Relaxed structures from a DFT study of interstitial Li in La2O3 (Ia-3)

They can include metastable forms and reference structures, such as a clean host or a free molecule. Learned potentials proposed many of the starting structures, and made any amorphous part.

A periodic cell (La32LiO48, charge +1), relaxed in r2SCAN:
81
Lattice="0 0 -11.3787 0 11.3787 0 11.3787 0 0" pbc="T T T"
O 4.119 1.461 -10.24
O 7.263 4.205 -10.242
O 1.571 7.165 -10.226
O 9.744 9.875 -10.229
O 1.129 4.121 -9.926
O 6.817 7.254 -9.922
O 4.516 9.791 -9.926
O 7.156 1.178 -9.82
O 10.374 1.404 -9.819
O 4.204 4.52 -9.808
O 9.882 6.804 -9.82
O 1.354 10.306 -9.689
La 5.677 2.857 -8.881
La 11.338 8.445 -8.885
La 2.508 5.682 -8.543
La 8.171 5.682 -8.543
Li 0.291 11.365 -8.536
La 3.248 11.372 -8.542
La 8.782 11.371 -8.542
La 11.338 2.917 -8.201
La 5.677 8.508 -8.202
O 1.352 1.055 -7.395
O 9.883 4.559 -7.266
O 4.204 6.848 -7.28
O 10.382 9.966 -7.271
O 7.159 10.191 -7.26
O 4.516 1.573 -7.158
O 6.818 4.112 -7.162
O 1.129 7.243 -7.158
O 9.745 1.489 -6.854
O 1.572 4.197 -6.861
O 7.264 7.162 -6.844
O 4.12 9.903 -6.845
La 2.851 2.516 -5.697
La 8.499 3.178 -5.694
La 5.664 5.692 -5.69
La 11.362 5.679 -5.677
La 2.812 8.213 -5.702
La 8.529 8.864 -5.696
La 5.682 11.367 -5.679
La 11.323 0.054 -5.597
O 7.252 1.452 -4.524
O 4.074 4.208 -4.547
O 9.774 7.154 -4.548
O 1.556 9.931 -4.519
O 6.862 9.758 -4.252
O 1.177 1.618 -4.241
O 10.19 4.098 -4.226
O 4.492 7.271 -4.236
O 4.22 1.151 -4.115
O 7.117 4.529 -4.105
O 1.442 6.848 -4.111
O 9.886 10.204 -4.112
La 5.669 2.846 -3.174
La 11.368 8.511 -3.182
La 3.149 5.682 -2.854
La 8.835 5.681 -2.852
La 2.524 11.372 -2.852
La 8.175 11.371 -2.853
La 11.366 2.853 -2.524
La 5.668 8.518 -2.533
O 9.885 1.16 -1.595
O 1.441 4.517 -1.596
O 7.117 6.837 -1.602
O 4.22 10.213 -1.588
O 6.86 1.605 -1.454
O 4.492 4.095 -1.471
O 10.191 7.265 -1.48
O 1.177 9.745 -1.464
O 1.553 1.435 -1.184
O 9.774 4.209 -1.157
O 4.073 7.158 -1.161
O 7.25 9.913 -1.181
La 11.322 11.311 -0.107
La 8.528 2.501 -0.009
La 2.812 3.153 -0.003
La 5.664 5.674 -0.016
La 11.361 5.684 -0.029
La 8.498 8.186 -0.014
La 2.849 8.847 -0.007
La 5.68 11.377 -0.027

A periodic cell (La32LiO48, atomic moments summing to 0.4 μB), relaxed in r2SCAN:
81
Lattice="0 0 -11.3787 0 11.3787 0 11.3787 0 0" pbc="T T T"
La 2.833 8.846 -11.361
O 7.28 4.205 -10.25
O 4.13 1.465 -10.244
O 1.566 7.154 -10.223
O 9.731 9.864 -10.231
O 1.136 4.111 -9.937
O 9.869 6.757 -9.913
O 6.814 7.266 -9.907
O 4.514 9.799 -9.921
O 7.163 1.179 -9.821
O 10.388 1.388 -9.818
O 4.214 4.514 -9.807
O 1.364 10.321 -9.694
La 5.701 2.875 -8.879
La 11.273 8.393 -8.834
La 3.252 0.003 -8.542
La 2.513 5.683 -8.543
La 8.212 5.75 -8.486
Li 0.307 11.358 -8.53
La 8.792 11.372 -8.54
La 11.341 2.914 -8.204
La 5.667 8.508 -8.191
O 1.362 1.066 -7.39
O 9.866 4.494 -7.281
O 4.198 6.841 -7.28
O 10.445 10.053 -7.297
O 7.165 10.19 -7.275
O 4.523 1.585 -7.161
O 6.813 4.119 -7.152
O 1.205 7.256 -7.171
O 1.563 4.205 -6.875
O 9.736 1.491 -6.847
O 7.163 7.17 -6.789
O 4.118 9.914 -6.844
La 8.581 8.814 -5.761
La 2.845 2.527 -5.704
La 8.492 3.174 -5.695
La 5.645 5.688 -5.685
La 11.291 5.752 -5.747
La 2.81 8.217 -5.7
La 5.695 11.354 -5.678
La 11.318 0.07 -5.59
O 7.252 1.445 -4.519
O 4.057 4.2 -4.528
O 9.746 7.161 -4.478
O 1.559 9.941 -4.518
O 6.848 9.755 -4.252
O 1.19 1.628 -4.236
O 10.175 4.105 -4.237
O 4.477 7.268 -4.223
O 4.224 1.148 -4.114
O 7.104 4.52 -4.093
O 1.427 6.862 -4.121
O 9.894 10.202 -4.118
La 5.669 2.841 -3.168
La 11.363 8.512 -3.178
La 3.134 5.686 -2.855
La 2.528 11.369 -2.852
La 8.176 11.351 -2.867
La 8.831 5.677 -2.847
La 11.366 2.858 -2.541
La 5.666 8.517 -2.535
O 9.893 1.151 -1.606
O 1.447 4.504 -1.609
O 7.109 6.835 -1.597
O 4.221 10.217 -1.581
O 6.867 1.605 -1.45
O 4.494 4.094 -1.466
O 10.196 7.27 -1.485
O 1.182 9.741 -1.462
O 1.558 1.43 -1.183
O 9.782 4.195 -1.167
O 7.251 9.91 -1.186
O 4.064 7.155 -1.15
La 11.323 11.293 -0.101
La 8.543 2.502 -0.004
La 2.814 3.148 -0.006
La 5.678 5.672 -0.003
La 11.368 5.689 -0.043
La 8.502 8.174 -0.015
La 5.691 11.374 -0.023

A periodic cell (La32LiO48, charge +1), relaxed in r2SCAN:
81
Lattice="0 0 -11.3787 0 11.3787 0 11.3787 0 0" pbc="T T T"
La 11.362 5.694 -11.368
La 8.518 8.206 -11.377
La 2.812 8.849 -11.372
La 11.347 11.368 -11.372
O 4.083 1.459 -10.22
O 7.245 4.227 -10.226
O 1.564 7.145 -10.196
O 9.768 9.911 -10.202
O 10.191 1.576 -9.912
O 1.14 4.106 -9.909
O 6.821 7.266 -9.928
O 4.506 9.793 -9.924
O 7.133 1.143 -9.825
O 4.198 4.539 -9.831
O 9.878 6.835 -9.778
O 1.453 10.224 -9.777
La 5.668 2.841 -8.961
La 11.356 8.528 -8.855
La 3.141 -0.001 -8.552
La 8.185 5.686 -8.557
La 2.509 5.678 -8.516
La 8.827 11.377 -8.522
La 11.349 2.842 -8.212
La 5.665 8.536 -8.229
O 1.457 1.157 -7.274
O 9.864 4.522 -7.277
O 4.228 6.866 -7.259
O 7.112 10.202 -7.263
O 4.597 1.7 -7.059
O 6.721 3.999 -7.06
O 1.144 7.27 -7.148
O 10.19 9.787 -7.147
O 7.293 7.145 -6.884
O 4.048 9.924 -6.877
O 9.788 1.456 -6.837
O 1.533 4.225 -6.832
Li 5.589 2.916 -6.018
La 2.735 2.493 -5.663
La 8.581 3.176 -5.661
La 11.349 5.702 -5.691
La 2.805 8.206 -5.696
La 8.527 8.86 -5.693
La 5.616 11.287 -5.652
La 11.351 11.352 -5.688
La 5.735 5.805 -5.647
O 7.116 1.534 -4.657
O 4.284 4.099 -4.747
O 9.77 7.155 -4.517
O 1.556 9.902 -4.518
O 1.098 1.556 -4.205
O 10.228 4.114 -4.212
O 4.493 7.272 -4.212
O 6.829 9.782 -4.217
O 4.183 1.155 -4.078
O 7.163 4.525 -4.072
O 1.45 6.832 -4.104
O 9.882 10.221 -4.1
La 11.354 8.526 -3.164
La 5.675 2.836 -3.109
La 3.156 5.688 -2.858
La 8.174 11.374 -2.857
La 8.849 5.687 -2.825
La 2.48 11.368 -2.824
La 11.352 2.838 -2.5
La 5.665 8.534 -2.504
O 9.876 1.142 -1.589
O 1.453 4.542 -1.594
O 7.121 6.858 -1.582
O 4.204 10.2 -1.577
O 6.844 1.564 -1.477
O 4.482 4.12 -1.494
O 10.2 7.277 -1.444
O 1.133 9.781 -1.445
O 4.047 7.129 -1.194
O 7.268 9.924 -1.183
O 1.549 1.46 -1.147
O 9.783 4.22 -1.144
La 8.528 2.501 -0.004
La 2.8 3.18 -0.006
La 5.659 5.704 -0.012
La 5.669 11.357 -0.011

A periodic cell (La32LiO48, charge +1), relaxed in r2SCAN:
81
Lattice="0 0 -11.3787 0 11.3787 0 11.3787 0 0" pbc="T T T"
O 4.102 1.477 -10.24
O 7.255 4.22 -10.244
O 1.61 7.174 -10.225
O 9.796 9.904 -10.226
O 10.229 1.567 -9.935
O 1.071 4.207 -9.876
O 6.855 7.265 -9.924
O 4.546 9.8 -9.925
O 7.16 1.16 -9.814
O 4.226 4.509 -9.816
O 1.486 10.263 -9.827
O 10.007 6.766 -9.681
La 5.693 2.821 -8.886
La 0.027 8.643 -8.891
La 3.198 0.002 -8.55
La 2.582 5.678 -8.555
La 8.854 0.007 -8.545
La 8.108 5.681 -8.539
Li 11.04 5.834 -8.429
La 0.031 2.782 -8.221
La 5.684 8.549 -8.206
O 10.021 4.646 -7.388
O 1.476 1.125 -7.277
O 4.197 6.866 -7.273
O 0.933 7.07 -7.284
O 7.16 10.209 -7.284
O 4.547 1.569 -7.166
O 6.843 4.106 -7.16
O 10.238 9.83 -7.163
O 9.792 1.495 -6.872
O 1.624 4.188 -6.871
O 7.24 7.155 -6.847
O 4.09 9.895 -6.848
La 11.373 0.016 -5.677
La 2.867 2.501 -5.699
La 8.508 3.166 -5.701
La 5.678 5.698 -5.679
La 2.814 8.187 -5.714
La 8.558 8.842 -5.709
La 5.699 11.361 -5.694
La 0.052 5.606 -5.569
O 7.289 1.473 -4.551
O 1.589 9.906 -4.559
O 4.104 4.229 -4.533
O 9.811 7.123 -4.519
O 4.491 7.315 -4.266
O 1.178 1.585 -4.229
O 10.179 4.048 -4.234
O 6.877 9.782 -4.245
O 4.246 1.148 -4.108
O 7.139 4.53 -4.118
O 1.479 6.865 -4.111
O 9.919 10.211 -4.116
La 5.688 2.838 -3.177
La 11.374 8.55 -3.187
La 3.194 5.692 -2.857
La 8.841 5.685 -2.851
La 2.531 11.368 -2.856
La 8.21 11.371 -2.858
La 11.375 2.822 -2.523
La 5.7 8.537 -2.541
O 9.921 1.156 -1.603
O 1.471 4.526 -1.616
O 7.151 6.851 -1.589
O 4.249 10.215 -1.606
O 6.865 1.583 -1.479
O 4.503 4.084 -1.462
O 10.196 7.304 -1.459
O 1.172 9.787 -1.483
O 1.594 1.468 -1.169
O 9.81 4.243 -1.177
O 4.111 7.152 -1.185
O 7.291 9.9 -1.164
La 0.044 5.737 -0.099
La 0.004 0.001 -0.038
La 5.696 0.004 -0.02
La 8.547 2.525 -0.015
La 2.826 3.181 -0.002
La 5.681 5.68 -0.031
La 8.521 8.213 -0.003
La 2.867 8.875 -0.017

A periodic cell (La32LiO48, atomic moments summing to 0.4 μB), relaxed in r2SCAN:
81
Lattice="0 0 -11.3787 0 11.3787 0 11.3787 0 0" pbc="T T T"
La 8.455 8.27 -11.331
La 5.744 11.336 -11.342
O 1.532 7.168 -10.251
O 9.874 9.911 -10.308
O 4.093 1.503 -10.211
O 7.302 4.211 -10.24
O 10.22 1.58 -9.94
O 1.129 4.115 -9.93
O 4.453 9.834 -9.919
O 7.164 1.213 -9.806
O 9.858 6.894 -9.813
O 6.536 6.999 -9.773
O 1.46 10.239 -9.811
O 4.29 4.643 -9.711
La 5.695 2.802 -8.88
La 11.367 8.574 -8.902
Li 5.316 5.825 -8.649
La 8.823 11.331 -8.606
La 3.143 0.023 -8.548
La 2.394 5.698 -8.547
La 8.236 5.7 -8.545
La 5.767 8.706 -8.254
La 11.331 2.827 -8.211
O 4.283 6.761 -7.399
O 1.44 1.188 -7.285
O 9.879 4.527 -7.273
O 4.515 1.6 -7.152
O 6.714 4.259 -7.229
O 1.143 7.285 -7.174
O 10.216 9.812 -7.185
O 7.168 10.331 -7.171
O 7.3 7.212 -6.863
O 4.091 9.931 -6.868
O 9.756 1.492 -6.845
O 1.526 4.236 -6.849
La 5.665 0.019 -5.668
La 11.359 0.027 -5.711
La 2.836 2.552 -5.706
La 8.493 3.199 -5.71
La 11.345 5.708 -5.691
La 2.827 8.231 -5.733
La 8.533 8.905 -5.693
La 5.708 5.775 -5.626
O 1.595 9.925 -4.562
O 7.252 1.505 -4.539
O 4.095 4.269 -4.535
O 9.785 7.173 -4.526
O 10.176 4.11 -4.257
O 4.482 7.333 -4.256
O 1.158 1.606 -4.246
O 6.841 9.815 -4.226
O 4.206 1.198 -4.103
O 7.137 4.556 -4.097
O 1.437 6.868 -4.132
O 9.926 10.247 -4.117
La 5.669 2.844 -3.175
La 11.369 8.566 -3.177
La 2.521 0.017 -2.857
La 8.205 0.026 -2.861
La 3.127 5.711 -2.866
La 8.857 5.731 -2.848
La 11.368 2.864 -2.546
La 5.673 8.57 -2.537
O 9.934 1.184 -1.62
O 1.429 4.56 -1.597
O 7.144 6.887 -1.59
O 4.232 10.219 -1.59
O 6.861 1.601 -1.473
O 4.462 4.07 -1.483
O 10.188 7.328 -1.459
O 1.187 9.811 -1.489
O 1.602 1.503 -1.182
O 9.779 4.258 -1.192
O 4.098 7.138 -1.199
O 7.29 9.923 -1.232
La 5.723 5.62 -0.142
La 0.013 0.013 -0.029
La 8.543 2.527 -0.016
La 2.812 3.179 -0.008
La 11.333 5.729 -0.032
La 2.851 8.862 -0.009

A periodic cell (La32LiO48, atomic moments summing to 0.4 μB), relaxed in r2SCAN:
81
Lattice="0 0 -11.3787 0 11.3787 0 11.3787 0 0" pbc="T T T"
La 5.737 11.31 -11.283
O 4.118 1.448 -10.214
O 7.313 4.23 -10.179
O 1.619 7.191 -10.227
O 9.801 9.944 -10.217
O 10.206 1.638 -9.954
O 1.206 4.119 -9.923
O 6.88 7.285 -9.939
O 4.48 9.757 -9.933
O 7.163 1.193 -9.824
O 4.252 4.528 -9.822
O 9.955 6.872 -9.79
O 1.448 10.247 -9.818
La 5.693 2.879 -8.877
La 0.01 8.549 -8.865
La 8.876 0.038 -8.565
La 2.541 5.703 -8.555
La 3.146 0.019 -8.549
La 8.224 5.714 -8.549
La 0.008 2.877 -8.234
La 5.686 8.53 -8.239
O 1.454 1.175 -7.281
O 9.946 4.558 -7.295
O 4.227 6.884 -7.308
O 7.159 10.238 -7.312
O 4.494 1.648 -7.164
O 6.859 4.123 -7.187
O 1.181 7.295 -7.164
O 10.187 9.787 -7.15
O 9.803 1.479 -6.886
O 1.611 4.236 -6.851
O 7.273 7.195 -6.87
O 4.117 9.959 -6.881
La 5.731 0.096 -5.797
La 11.365 0.017 -5.721
La 2.845 2.539 -5.677
La 8.553 3.217 -5.718
La 0 5.716 -5.7
La 5.686 5.705 -5.742
La 2.858 8.243 -5.706
La 8.51 8.888 -5.701
O 7.323 1.525 -4.557
O 9.772 7.182 -4.569
O 1.546 9.925 -4.565
O 4.109 4.239 -4.544
O 4.539 7.286 -4.258
O 1.158 1.591 -4.239
O 10.239 4.121 -4.225
O 7.188 4.638 -4.241
O 1.461 6.876 -4.126
O 6.682 9.993 -4.147
O 9.892 10.211 -4.144
O 4.3 1.077 -4.026
La 5.781 3.004 -3.16
La 11.35 8.516 -3.201
La 2.423 0.009 -2.865
La 8.257 0.012 -2.864
La 3.164 5.708 -2.865
Li 5.367 0.081 -2.813
La 8.842 5.638 -2.805
La 0.01 2.883 -2.509
La 5.713 8.483 -2.526
O 6.544 1.288 -1.659
O 4.309 10.322 -1.706
O 9.881 1.205 -1.597
O 1.481 4.549 -1.602
O 7.188 6.898 -1.606
O 4.473 4.139 -1.494
O 10.243 7.268 -1.473
O 1.15 9.804 -1.484
O 1.557 1.475 -1.164
O 4.112 7.185 -1.198
O 7.326 9.896 -1.166
O 9.897 4.219 -1.099
La 8.481 2.579 -0.075
La 5.765 5.639 -0.071
La 11.355 0.035 -0.004
La 2.87 3.172 -0.025
La 0.034 5.701 -0.004
La 8.563 8.212 -0.017
La 2.832 8.863 -0.027

A periodic cell (La64LiO96, charge +1), relaxed in r2SCAN:
161
Lattice="-11.3787 -11.3787 0 -11.3787 0 -11.3787 0 -11.3787 -11.3787" pbc="T T T"
O -12.997 -12.874 -21.594
O -15.919 -15.501 -21.293
O -18.54 -18.236 -21.18
La -14.558 -17.085 -19.916
La -13.958 -11.378 -19.914
Li -11.076 -11.385 -19.907
La -17.062 -14.236 -19.585
La -11.401 -8.452 -19.568
O -10.012 -10.316 -18.764
O -18.516 -15.915 -18.653
O -12.358 -12.78 -18.64
O -15.582 -12.564 -18.639
O -18.235 -21.171 -18.535
O -15.907 -18.654 -18.529
O -21.172 -18.551 -18.23
O -15.456 -15.597 -18.222
O -12.996 -9.882 -18.232
La -14.214 -19.583 -17.068
La -17.05 -17.062 -17.063
La -19.902 -14.557 -17.068
La -14.2 -13.887 -17.076
La -17.065 -11.387 -17.061
La -8.508 -8.851 -17.067
La -11.374 -5.683 -17.052
La -11.419 -11.309 -16.962
O -15.477 -21.29 -15.899
O -18.649 -18.54 -15.921
O -12.961 -15.594 -15.923
O -9.806 -12.813 -15.896
O -15.485 -9.922 -15.906
O -12.535 -18.651 -15.596
O -18.22 -15.49 -15.6
O -15.872 -13 -15.626
O -10.182 -9.748 -15.609
O -12.541 -7.276 -15.602
O -15.599 -18.223 -15.48
O -21.285 -15.917 -15.481
O -9.916 -15.899 -15.481
O -12.852 -12.551 -15.495
O -7.138 -10.207 -15.485
La -17.053 -19.903 -14.545
La -11.367 -14.225 -14.547
La -19.572 -17.068 -14.223
La -13.886 -17.068 -14.223
La -14.556 -11.378 -14.221
La -8.842 -11.371 -14.214
La -3.177 -11.379 -14.227
La -13.901 -5.689 -14.224
La -11.367 -19.91 -13.899
La -17.053 -14.233 -13.899
La -5.692 -14.225 -13.899
La -11.37 -8.519 -13.888
O -12.852 -21.585 -12.952
O -9.915 -18.237 -12.965
O -15.599 -15.914 -12.966
O -18.518 -12.55 -12.963
O -7.14 -12.525 -12.963
O -12.832 -10.223 -12.984
O -9.905 -6.842 -12.964
O -12.535 -15.482 -12.849
O -21.563 -13.009 -12.838
O -10.204 -12.963 -12.842
O -15.902 -9.801 -12.846
O -4.493 -9.759 -12.821
O -6.842 -7.266 -12.845
O -12.541 -4.102 -12.844
O -12.961 -18.54 -12.524
O -18.649 -15.595 -12.525
O -7.274 -15.604 -12.543
O -15.476 -12.846 -12.548
O -4.106 -12.836 -12.541
O -9.783 -9.911 -12.54
O -12.956 -7.151 -12.541
La -8.55 -19.602 -11.375
La -17.05 -17.073 -11.383
La -11.369 -17.055 -11.387
La -14.215 -14.552 -11.378
La -19.889 -13.906 -11.38
La -8.522 -13.892 -11.375
La -17.051 -11.378 -11.392
La -11.37 -11.38 -11.381
La -5.685 -11.37 -11.386
La -14.216 -8.866 -11.384
La -2.821 -8.869 -11.371
La -8.524 -8.201 -11.378
La -11.375 -5.696 -11.396
La -14.244 -3.188 -11.384
O -9.781 -15.603 -10.219
O -12.955 -12.843 -10.221
O -18.626 -9.915 -10.234
O -7.259 -9.909 -10.22
O -15.489 -7.163 -10.228
O -4.08 -7.161 -10.225
O -9.794 -4.207 -10.218
O -10.238 -18.637 -9.915
O -15.907 -15.482 -9.917
O -18.237 -12.965 -9.913
O -6.824 -12.954 -9.917
O -12.531 -9.79 -9.923
O -10.208 -7.266 -9.919
O -12.838 -15.909 -9.8
O -9.903 -12.539 -9.795
O -15.598 -10.223 -9.799
O -4.204 -10.193 -9.808
O -0.986 -9.972 -9.811
O -7.139 -6.841 -9.793
O -12.856 -4.57 -9.811
O -10.012 -1.065 -9.684
La -11.371 -14.225 -8.863
La -17.058 -8.526 -8.877
La -5.685 -8.521 -8.862
La -11.402 -2.929 -8.88
La -8.853 -17.064 -8.539
La -19.491 -11.379 -8.534
La -13.885 -11.379 -8.535
La -8.189 -11.378 -8.534
La -8.853 -5.694 -8.53
La -3.18 -5.673 -8.531
La -11.371 -8.532 -8.205
La -5.679 -2.853 -8.192
O -15.597 -12.535 -7.269
O -9.903 -10.219 -7.273
O -12.837 -6.848 -7.269
O -1.477 -6.809 -7.26
O -7.162 -4.52 -7.267
O -6.823 -9.803 -7.15
O -4.54 -7.257 -7.154
O -10.239 -4.122 -7.154
O -10.206 -15.493 -7.15
O -12.531 -12.966 -7.146
O -7.258 -12.848 -6.848
O -12.954 -9.913 -6.847
O -9.781 -7.155 -6.85
O -4.111 -4.217 -6.841
O -7.247 -1.464 -6.835
La -14.216 -13.892 -5.686
La -17.05 -11.38 -5.677
La -11.37 -11.377 -5.686
La -8.522 -8.866 -5.693
La -2.865 -8.191 -5.684
La -11.37 -5.702 -5.681
La -5.701 -5.681 -5.682
La -8.551 -3.155 -5.694
O -9.784 -12.847 -4.528
O -7.275 -7.152 -4.524
O -1.578 -4.228 -4.528
O -10.205 -9.794 -4.226
O -6.865 -4.091 -4.231
O -4.524 -1.579 -4.223
O -12.832 -12.534 -4.084
O -7.141 -10.231 -4.106
O -4.238 -6.845 -4.097
La -11.371 -14.239 -3.181
La -5.693 -8.533 -3.169
La -8.844 -11.386 -2.853
La -8.207 -5.689 -2.845
O -4.237 -4.534 -1.593
O -6.865 -7.287 -1.459
O -9.806 -9.944 -1.171
La -0.042 -0.068 -0.105
La -5.7 -5.698 -0.009

A periodic cell (La64LiO96, charge +1), relaxed in r2SCAN:
161
Lattice="-11.3787 -11.3787 0 -11.3787 0 -11.3787 0 -11.3787 -11.3787" pbc="T T T"
La -11.386 -11.382 -22.742
O -12.975 -12.837 -21.581
O -15.923 -15.483 -21.302
O -18.535 -18.224 -21.183
La -14.56 -17.07 -19.918
La -13.909 -11.373 -19.898
La -17.075 -14.229 -19.597
La -11.372 -8.536 -19.587
O -18.534 -15.904 -18.659
O -9.91 -10.214 -18.66
O -15.629 -12.545 -18.639
O -18.226 -21.168 -18.537
O -15.911 -18.65 -18.538
O -12.546 -12.962 -18.528
O -21.179 -18.525 -18.234
O -15.486 -15.603 -18.236
O -12.947 -9.913 -18.209
La -14.227 -19.585 -17.073
La -17.069 -17.067 -17.075
La -11.395 -17.06 -17.075
La -19.924 -14.556 -17.072
La -14.222 -13.896 -17.076
La -11.364 -11.382 -17.073
La -8.532 -8.857 -17.073
La -17.124 -11.468 -17.027
O -15.629 -9.831 -16.038
O -15.482 -21.297 -15.912
O -18.654 -18.524 -15.914
O -12.965 -15.597 -15.909
O -9.792 -12.846 -15.907
O -12.543 -18.649 -15.608
O -18.223 -15.466 -15.613
O -15.9 -12.952 -15.596
O -10.214 -9.794 -15.607
O -12.5 -7.26 -15.591
O -15.606 -18.226 -15.491
O -21.294 -15.906 -15.489
O -9.904 -15.924 -15.483
O -12.849 -12.523 -15.483
O -7.153 -10.217 -15.491
La -17.069 -19.911 -14.56
La -11.378 -14.221 -14.556
La -19.579 -17.063 -14.231
La -13.899 -17.067 -14.231
La -14.558 -11.37 -14.241
La -8.86 -11.374 -14.229
La -3.179 -11.377 -14.229
La -13.877 -5.684 -14.201
La -11.399 -19.913 -13.886
La -17.068 -14.224 -13.891
La -5.689 -14.213 -13.887
La -11.359 -8.529 -13.887
O -12.853 -21.602 -12.956
O -9.905 -18.219 -12.987
O -15.603 -15.9 -12.97
O -18.524 -12.538 -12.959
O -7.154 -12.542 -12.966
O -12.847 -10.22 -12.984
O -9.903 -6.839 -12.954
O -15.884 -9.804 -12.854
O -12.535 -15.481 -12.844
O -21.6 -12.968 -12.829
O -10.222 -12.961 -12.842
O -4.534 -9.795 -12.849
O -6.845 -7.27 -12.849
O -12.532 -4.095 -12.828
O -7.312 -15.625 -12.573
O -15.454 -12.823 -12.565
O -12.968 -18.529 -12.539
O -18.646 -15.6 -12.544
O -4.11 -12.842 -12.542
O -9.788 -9.913 -12.538
O -12.945 -7.153 -12.524
La -8.546 -19.582 -11.378
La -17.068 -17.056 -11.399
La -11.375 -17.065 -11.39
La -5.696 -17.06 -11.378
La -14.216 -14.546 -11.39
La -19.912 -13.896 -11.37
La -8.541 -13.894 -11.386
La -17.059 -11.382 -11.377
La -11.381 -11.376 -11.389
La -5.688 -11.387 -11.395
La -14.211 -8.859 -11.378
La -2.838 -8.874 -11.389
La -8.54 -8.189 -11.387
La -11.368 -5.681 -11.364
La -14.223 -3.169 -11.371
O -9.8 -15.6 -10.22
O -12.957 -12.842 -10.221
O -18.644 -9.912 -10.235
O -7.274 -9.91 -10.208
O -4.103 -7.155 -10.21
O -15.495 -7.149 -10.238
O -9.778 -4.23 -10.198
O -10.223 -18.652 -9.923
O -15.9 -15.485 -9.928
O -18.216 -12.957 -9.921
O -6.857 -12.957 -9.923
O -12.533 -9.79 -9.922
O -1.168 -9.795 -9.905
O -10.208 -7.268 -9.902
O -12.851 -15.92 -9.793
O -9.904 -12.523 -9.789
O -15.601 -10.216 -9.8
O -4.225 -10.232 -9.82
O -7.151 -6.832 -9.819
O -12.844 -4.525 -9.789
O -9.914 -1.16 -9.788
La -5.687 -8.532 -8.955
La -11.379 -14.222 -8.868
La -17.069 -8.531 -8.869
La -11.377 -2.844 -8.857
La -8.213 -11.377 -8.554
La -3.163 -5.686 -8.558
La -8.863 -17.067 -8.537
La -19.578 -11.37 -8.538
La -13.893 -11.374 -8.539
La -8.842 -5.694 -8.513
La -11.387 -8.527 -8.21
La -5.679 -2.828 -8.224
O -15.6 -12.532 -7.279
O -9.898 -10.216 -7.272
O -1.484 -6.85 -7.271
O -12.849 -6.849 -7.282
O -7.119 -4.51 -7.258
O -10.224 -15.481 -7.158
O -12.531 -12.96 -7.157
O -6.757 -9.673 -7.056
O -4.629 -7.375 -7.054
O -10.207 -4.103 -7.148
O -7.312 -12.831 -6.876
O -12.957 -9.916 -6.854
O -4.052 -4.221 -6.887
O -7.269 -1.457 -6.857
O -9.814 -7.153 -6.825
Li -5.759 -8.461 -6.003
La -11.373 -17.051 -5.691
La -14.207 -13.879 -5.695
La -17.067 -11.374 -5.696
La -11.389 -11.393 -5.688
La -8.625 -8.881 -5.663
La -2.769 -8.193 -5.662
La -8.534 -3.162 -5.698
La -5.609 -5.566 -5.643
O -7.065 -7.273 -4.744
O -9.792 -12.842 -4.525
O -1.589 -4.221 -4.526
O -10.262 -9.808 -4.207
O -6.861 -4.113 -4.212
O -4.537 -1.601 -4.233
O -12.842 -12.536 -4.107
O -7.18 -10.213 -4.072
O -4.19 -6.852 -4.07
La -11.377 -14.222 -3.167
La -5.681 -8.535 -3.109
La -8.195 -5.693 -2.865
La -8.874 -11.382 -2.822
O -4.234 -4.525 -1.584
O -6.874 -7.258 -1.489
O -9.809 -9.91 -1.147

A periodic cell (La32LiO48, charge +1), relaxed in HSE06:
81
Lattice="0 0 -11.3787 0 11.3787 0 11.3787 0 0" pbc="T T T"
O 4.12 1.462 -10.24
O 7.262 4.204 -10.242
O 1.57 7.167 -10.226
O 9.745 9.873 -10.23
O 1.129 4.122 -9.925
O 6.817 7.253 -9.92
O 4.516 9.791 -9.924
O 7.157 1.178 -9.821
O 10.374 1.403 -9.817
O 4.202 4.519 -9.809
O 9.88 6.804 -9.821
O 1.356 10.306 -9.69
La 5.677 2.858 -8.887
La 11.339 8.445 -8.891
La 2.501 5.682 -8.543
La 8.164 5.682 -8.543
Li 0.291 11.365 -8.536
La 3.255 11.372 -8.542
La 8.788 11.371 -8.542
La 11.338 2.917 -8.195
La 5.677 8.508 -8.196
O 1.354 1.055 -7.394
O 9.881 4.559 -7.265
O 4.203 6.847 -7.279
O 10.383 9.967 -7.273
O 7.16 10.192 -7.259
O 4.516 1.572 -7.16
O 6.817 4.113 -7.164
O 1.129 7.242 -7.16
O 9.746 1.49 -6.854
O 1.571 4.195 -6.861
O 7.263 7.163 -6.844
O 4.121 9.902 -6.844
La 2.851 2.51 -5.697
La 8.499 3.184 -5.694
La 5.664 5.692 -5.69
La 11.362 5.679 -5.677
La 2.812 8.207 -5.702
La 8.529 8.87 -5.696
La 5.682 11.367 -5.679
La 11.323 0.054 -5.597
O 7.25 1.454 -4.525
O 4.075 4.206 -4.548
O 9.775 7.155 -4.548
O 1.555 9.929 -4.519
O 6.862 9.76 -4.25
O 1.177 1.617 -4.239
O 10.191 4.099 -4.225
O 4.493 7.27 -4.234
O 4.218 1.151 -4.116
O 7.118 4.53 -4.106
O 1.444 6.848 -4.112
O 9.885 10.204 -4.113
La 5.669 2.846 -3.181
La 11.368 8.511 -3.188
La 3.155 5.682 -2.854
La 8.842 5.681 -2.852
La 2.518 11.373 -2.852
La 8.169 11.371 -2.853
La 11.365 2.853 -2.517
La 5.669 8.518 -2.527
O 9.883 1.159 -1.594
O 1.443 4.517 -1.595
O 7.118 6.837 -1.601
O 4.218 10.213 -1.587
O 6.86 1.604 -1.456
O 4.493 4.096 -1.472
O 10.191 7.264 -1.482
O 1.177 9.746 -1.465
O 1.552 1.436 -1.183
O 9.775 4.208 -1.156
O 4.073 7.16 -1.161
O 7.249 9.912 -1.182
La 11.322 11.311 -0.107
La 8.528 2.495 -0.009
La 2.812 3.159 -0.003
La 5.664 5.674 -0.016
La 11.361 5.684 -0.029
La 8.498 8.18 -0.014
La 2.849 8.853 -0.007
La 5.68 11.377 -0.027
